Relaxed structures: TaW2MoP4

In TaW2MoP4, every Mo atom was replaced by V or Re. Each began in the structure of TaW2MoP4, and the atoms and the lattice relaxed within its symmetry.

TaW2MoP4 (C2), relaxed in PBEsol (our DFT code):
{"group": "C2", "cell": {"a": 7.198, "b": 5.589, "c": 6.457, "beta": 116.7}, "sites": [["Mo", "2b", 0, 0.0017, 0.5], ["P", "4c", 0.2481, 0.6692, 0.6216], ["P", "4c", 0.2483, 0.664, 0.1263], ["Ta", "2a", 0, 0.0007, 0], ["W", "4c", 0, 0.4989, 0.748]]}

TaW2MoP4 (C2), relaxed in optB88-vdW (CP2K):
{"group": "C2", "cell": {"a": 7.273, "b": 5.673, "c": 6.554, "beta": 116.83}, "sites": [["Mo", "2b", 0, 0.0017, 0.5], ["P", "4c", 0.2477, 0.6648, 0.125], ["P", "4c", 0.2479, 0.6683, 0.6224], ["Ta", "2a", 0, 0.0011, 0], ["W", "4c", 0.0005, 0.4987, 0.2519]]}

TaW2VP4 (C2), relaxed in PBEsol (our DFT code):
{"group": "C2", "cell": {"a": 7.166, "b": 5.556, "c": 6.402, "beta": 116.63}, "sites": [["P", "4c", 0.2483, 0.161, 0.8671], ["P", "4c", 0.2487, 0.6726, 0.618], ["Ta", "2a", 0, 0.9986, 0], ["V", "2b", 0, 0.9992, 0.5], ["W", "4c", 0.0026, 0.5008, 0.749]]}

TaW2ReP4 (C2), relaxed in PBEsol (our DFT code):
{"group": "C2", "cell": {"a": 7.165, "b": 5.588, "c": 6.449, "beta": 116.87}, "sites": [["P", "4c", 0.2484, 0.6639, 0.1265], ["P", "4c", 0.2488, 0.6697, 0.6215], ["Re", "2b", 0, 0.0008, 0.5], ["Ta", "2a", 0, 0.0006, 0], ["W", "4c", 0.0012, 0.499, 0.2532]]}

TaW2ReP4 (C2), relaxed in optB88-vdW (CP2K):
{"group": "C2", "cell": {"a": 7.235, "b": 5.664, "c": 6.538, "beta": 116.99}, "sites": [["P", "4c", 0.2484, 0.6641, 0.1262], ["P", "4c", 0.2489, 0.6695, 0.6217], ["Re", "2b", 0, 0.0006, 0.5], ["Ta", "2a", 0, 0.0006, 0], ["W", "4c", 0.0016, 0.4992, 0.2534]]}
